Relaxed structures: Ir5CoNi2

In Ir5CoNi2, every Ir atom was replaced by Ru or Au. Each began in the structure of Ir5CoNi2, and the atoms and the lattice relaxed within its symmetry.

Ir5CoNi2 (I4/mmm), spin-polarized, relaxed in PBEsol (VASP):
{"group": "I4/mmm", "cell": {"a": 5.285, "c": 7.384}, "sites": [["Co", "2a", 0, 0, 0], ["Ir", "2b", 0, 0, 0.5], ["Ir", "8f", 0.25, 0.25, 0.25], ["Ni", "4c", 0, 0.5, 0]]}

Ir5CoNi2 (I4/mmm), spin-polarized, relaxed in SOGGA (VASP):
{"group": "I4/mmm", "cell": {"a": 5.269, "c": 7.358}, "sites": [["Co", "2a", 0, 0, 0], ["Ir", "2b", 0, 0, 0.5], ["Ir", "8f", 0.25, 0.25, 0.25], ["Ni", "4c", 0, 0.5, 0]]}

Au5CoNi2 (I4/mmm), spin-polarized, relaxed in SOGGA (VASP):
{"group": "I4/mmm", "cell": {"a": 5.517, "c": 7.614}, "sites": [["Au", "2b", 0, 0, 0.5], ["Au", "8f", 0.25, 0.25, 0.25], ["Co", "2a", 0, 0, 0], ["Ni", "4c", 0, 0.5, 0]]}

Au5CoNi2 (I4/mmm), held on the lattice of Ir5CoNi2, spin-polarized, relaxed in PBEsol (VASP):
{"group": "I4/mmm", "cell": {"a": 5.285, "c": 7.384}, "sites": [["Au", "2b", 0, 0, 0.5], ["Au", "8f", 0.25, 0.25, 0.25], ["Co", "2a", 0, 0, 0], ["Ni", "4c", 0, 0.5, 0]]}
